Relaxed structures: Pd3Ni3GeSi5

One point defect at a time was put into Pd3Ni3GeSi5: Ge vacancy; Pd vacancy (next to 1 Ge and 5 Si); O interstitial. The perfect cell has 48 atoms. Its lattice was held, and the atoms relaxed.

A neutral Ge vacancy in Pd3Ni3GeSi5 (P4mm), 48-atom cell, relaxed in r2SCAN (doubtful: the result may have an error that comes from the set-up or the analysis):
{"group": "I4mm", "cell": {"a": 6.549, "c": 29.29}, "sites": [["Ge", "2a", 0, 0, 0.8626], ["Ge", "4b", 0, 0.5, 0.3629], ["Ni", "2a", 0, 0, 0.1076], ["Ni", "2a", 0, 0, 0.6071], ["Ni", "4b", 0, 0.5, 0.1073], ["Ni", "8c", 0.2445, 0.2445, 0.8921], ["Ni", "8c", 0.2491, 0.2491, 0.5569], ["Pd", "2a", 0, 0, 0.2762], ["Pd", "2a", 0, 0, 0.4439], ["Pd", "2a", 0, 0, 0.7779], ["Pd", "2a", 0, 0, 0.9488], ["Pd", "4b", 0, 0.5, 0.2758], ["Pd", "4b", 0, 0.5, 0.4471], ["Pd", "8c", 0.2493, 0.2493, 0.718], ["Si", "2a", 0, 0, 0.0302], ["Si", "2a", 0, 0, 0.1867], ["Si", "2a", 0, 0, 0.5286], ["Si", "2a", 0, 0, 0.6868], ["Si", "4b", 0, 0.5, 0.0299], ["Si", "4b", 0, 0.5, 0.1864], ["Si", "8c", 0.239, 0.239, 0.3118], ["Si", "8c", 0.2467, 0.2467, 0.4771], ["Si", "8c", 0.2495, 0.2495, 0.6347]]}

A neutral Ge vacancy in Pd3Ni3GeSi5 (P4mm), 48-atom cell, relaxed in PBEsol (doubtful: the result may have an error that comes from the set-up or the analysis):
{"group": "I4mm", "cell": {"a": 6.508, "c": 29.306}, "sites": [["Ge", "2a", 0, 0, 0.8625], ["Ge", "4b", 0, 0.5, 0.3628], ["Ni", "2a", 0, 0, 0.1076], ["Ni", "2a", 0, 0, 0.6071], ["Ni", "4b", 0, 0.5, 0.1074], ["Ni", "8c", 0.2464, 0.2464, 0.8922], ["Ni", "8c", 0.2493, 0.2493, 0.5569], ["Pd", "2a", 0, 0, 0.2758], ["Pd", "2a", 0, 0, 0.4436], ["Pd", "2a", 0, 0, 0.7778], ["Pd", "2a", 0, 0, 0.9482], ["Pd", "4b", 0, 0.5, 0.2757], ["Pd", "4b", 0, 0.5, 0.4468], ["Pd", "8c", 0.2491, 0.2491, 0.7184], ["Si", "2a", 0, 0, 0.0301], ["Si", "2a", 0, 0, 0.1871], ["Si", "2a", 0, 0, 0.5285], ["Si", "2a", 0, 0, 0.6871], ["Si", "4b", 0, 0.5, 0.0299], ["Si", "4b", 0, 0.5, 0.1868], ["Si", "8c", 0.2392, 0.2392, 0.3117], ["Si", "8c", 0.2469, 0.2469, 0.4769], ["Si", "8c", 0.2496, 0.2496, 0.6348]]}

A neutral Pd vacancy (next to 1 Ge and 5 Si) in Pd3Ni3GeSi5 (P4mm), 48-atom cell, relaxed in r2SCAN:
{"group": "I4mm", "cell": {"a": 6.549, "c": 29.29}, "sites": [["Ge", "2a", 0, 0, 0.3691], ["Ge", "2a", 0, 0, 0.8624], ["Ge", "4b", 0, 0.5, 0.3632], ["Ni", "2a", 0, 0, 0.1077], ["Ni", "2a", 0, 0, 0.6059], ["Ni", "4b", 0, 0.5, 0.1077], ["Ni", "8c", 0.2496, 0.2496, 0.557], ["Ni", "8c", 0.2499, 0.2499, 0.392], ["Pd", "2a", 0, 0, 0.2781], ["Pd", "2a", 0, 0, 0.776], ["Pd", "2a", 0, 0, 0.9478], ["Pd", "4b", 0, 0.5, 0.2765], ["Pd", "4b", 0, 0.5, 0.4473], ["Pd", "8c", 0.2493, 0.2493, 0.2184], ["Si", "2a", 0, 0, 0.0293], ["Si", "2a", 0, 0, 0.1861], ["Si", "2a", 0, 0, 0.5244], ["Si", "2a", 0, 0, 0.6853], ["Si", "4b", 0, 0.5, 0.0305], ["Si", "4b", 0, 0.5, 0.1862], ["Si", "8c", 0.2409, 0.2409, 0.4777], ["Si", "8c", 0.2485, 0.2485, 0.3101], ["Si", "8c", 0.2496, 0.2496, 0.6345]]}

A neutral Pd vacancy (next to 1 Ge and 5 Si) in Pd3Ni3GeSi5 (P4mm), 48-atom cell, relaxed in PBEsol:
{"group": "I4mm", "cell": {"a": 6.508, "c": 29.306}, "sites": [["Ge", "2a", 0, 0, 0.3696], ["Ge", "2a", 0, 0, 0.8624], ["Ge", "4b", 0, 0.5, 0.363], ["Ni", "2a", 0, 0, 0.1076], ["Ni", "2a", 0, 0, 0.606], ["Ni", "4b", 0, 0.5, 0.1077], ["Ni", "8c", 0.2493, 0.2493, 0.5569], ["Ni", "8c", 0.2494, 0.2494, 0.8923], ["Pd", "2a", 0, 0, 0.2779], ["Pd", "2a", 0, 0, 0.7758], ["Pd", "2a", 0, 0, 0.9476], ["Pd", "4b", 0, 0.5, 0.2763], ["Pd", "4b", 0, 0.5, 0.4469], ["Pd", "8c", 0.2493, 0.2493, 0.2187], ["Si", "2a", 0, 0, 0.0292], ["Si", "2a", 0, 0, 0.1864], ["Si", "2a", 0, 0, 0.5247], ["Si", "2a", 0, 0, 0.6858], ["Si", "4b", 0, 0.5, 0.0303], ["Si", "4b", 0, 0.5, 0.1865], ["Si", "8c", 0.2403, 0.2403, 0.4772], ["Si", "8c", 0.2483, 0.2483, 0.3099], ["Si", "8c", 0.2497, 0.2497, 0.6345]]}

A neutral O interstitial in Pd3Ni3GeSi5 (P4mm), 48-atom cell, relaxed in r2SCAN:
49
Lattice="0 6.549 0 -6.549 0 0 3.2745 3.2745 14.6452" pbc="T T T"
Si -3.287 3.264 0.873
Si -0.007 3.264 0.873
Si -3.282 6.535 0.852
Si -0.012 6.535 0.852
Ni -1.647 1.635 1.638
Ni -4.922 4.909 1.639
Ni -4.922 1.62 1.653
Ni -1.647 4.893 1.66
Ni -3.282 3.267 3.112
Ni -0.012 3.267 3.112
Ni -3.279 6.546 3.085
Ni -0.015 6.546 3.085
Si -4.922 1.64 3.91
Si -1.647 1.636 3.872
Si -4.922 4.899 3.863
Si -1.647 4.905 3.922
Si -3.365 3.283 5.421
Si 0.071 3.283 5.421
Si -3.194 6.554 5.362
Si -0.101 6.554 5.362
Pd -1.647 1.642 6.235
Pd -4.922 5.13 6.171
Pd -4.922 1.539 6.343
Pd -1.647 4.823 6.38
Pd -3.103 2.982 8.13
Pd -0.191 2.982 8.13
O 1.627 4.229 8.145
Pd -3.158 6.607 8.083
Pd -0.136 6.607 8.083
Si -1.647 4.822 9.02
Si 1.627 8.127 9.053
Si -1.647 8.116 9.245
Si 1.627 5.372 9.267
Ge -3.269 3.271 10.628
Ge -0.025 3.271 10.628
Ge -3.23 6.543 10.678
Ge -0.064 6.543 10.678
Ni -1.647 4.904 11.505
Ni 1.627 4.87 11.482
Ni 1.627 8.184 11.454
Ni -1.647 8.182 11.564
Pd -3.288 3.263 13.089
Pd -0.006 3.263 13.089
Pd -3.308 6.534 13.115
Pd 0.014 6.534 13.115
Si -1.647 4.903 14.007
Si 1.627 4.885 14.004
Si -1.647 8.173 14.009
Si 1.627 8.182 14.015

A neutral O interstitial in Pd3Ni3GeSi5 (P4mm), 48-atom cell, relaxed in PBEsol:
49
Lattice="0 6.5077 0 -6.5077 0 0 3.2539 3.2539 14.6528" pbc="T T T"
Si -3.266 3.246 0.874
Si -0.007 3.246 0.874
Si -3.262 6.497 0.851
Si -0.012 6.497 0.851
Ni -1.637 1.627 1.641
Ni -4.891 4.881 1.643
Ni -4.891 1.612 1.655
Ni -1.637 4.865 1.66
Ni -3.271 3.251 3.119
Ni -0.003 3.251 3.119
Ni -3.251 6.507 3.088
Ni -0.022 6.507 3.088
Si -4.891 1.622 3.916
Si -1.637 1.645 3.88
Si -4.891 4.884 3.876
Si -1.637 4.865 3.928
Si -3.339 3.266 5.443
Si 0.065 3.266 5.443
Si -3.18 6.516 5.369
Si -0.093 6.516 5.369
Pd -1.637 1.619 6.247
Pd -4.891 5.111 6.201
Pd -4.891 1.533 6.356
Pd -1.637 4.807 6.393
Pd -3.06 2.962 8.122
Pd -0.213 2.962 8.122
O 1.617 4.127 8.115
Pd -3.158 6.559 8.081
Pd -0.115 6.559 8.081
Si -1.637 4.806 9.018
Si 1.617 8.097 9.05
Si 1.617 5.288 9.248
Si -1.637 8.04 9.255
Ge -3.253 3.255 10.625
Ge -0.021 3.255 10.625
Ge -3.218 6.504 10.683
Ge -0.055 6.504 10.683
Ni 1.617 4.843 11.493
Ni -1.637 4.874 11.515
Ni 1.617 8.132 11.472
Ni -1.637 8.134 11.578
Pd -3.269 3.246 13.086
Pd -0.005 3.246 13.086
Pd -3.284 6.494 13.115
Pd 0.011 6.494 13.115
Si -1.637 4.873 14.008
Si 1.617 4.859 14.008
Si -1.637 8.127 14.012
Si 1.617 8.131 14.013

A neutral O interstitial in Pd3Ni3GeSi5 (P4mm), 48-atom cell, relaxed in r2SCAN+rVV10:
49
Lattice="0 6.5265 0 -6.5265 0 0 3.2633 3.2633 14.6171" pbc="T T T"
Si -3.271 6.513 0.849
Si -0.012 6.513 0.849
Si -3.275 3.253 0.869
Si -0.007 3.253 0.869
Ni -1.641 1.628 1.636
Ni -4.905 4.891 1.638
Ni -4.905 1.615 1.652
Ni -1.641 4.877 1.658
Ni -3.271 3.256 3.106
Ni -0.012 3.256 3.106
Ni -3.268 6.524 3.078
Ni -0.015 6.524 3.078
Si -4.905 1.634 3.905
Si -1.641 1.634 3.867
Si -4.905 4.884 3.859
Si -1.641 4.887 3.917
Si -3.354 3.273 5.414
Si 0.071 3.273 5.414
Si -3.183 6.532 5.352
Si -0.1 6.532 5.352
Pd -1.641 1.634 6.229
Pd -4.905 5.116 6.169
Pd -4.905 1.535 6.338
Pd -1.641 4.808 6.374
Pd -3.09 2.973 8.109
Pd -0.193 2.973 8.109
O 1.622 4.206 8.128
Pd -3.151 6.582 8.062
Pd -0.132 6.582 8.062
Si -1.641 4.807 9.005
Si 1.622 8.102 9.037
Si -1.641 8.084 9.227
Si 1.622 5.349 9.251
Ge -3.259 3.26 10.604
Ge -0.024 3.26 10.604
Ge -3.219 6.521 10.655
Ge -0.064 6.521 10.655
Ni 1.622 8.155 11.436
Ni -1.641 4.888 11.484
Ni 1.622 4.854 11.464
Ni -1.641 8.153 11.542
Pd -3.275 3.252 13.058
Pd -0.008 3.252 13.058
Pd -3.297 6.512 13.084
Pd 0.015 6.512 13.084
Si -1.641 4.887 13.98
Si 1.622 4.868 13.977
Si -1.641 8.144 13.982
Si 1.622 8.155 13.987
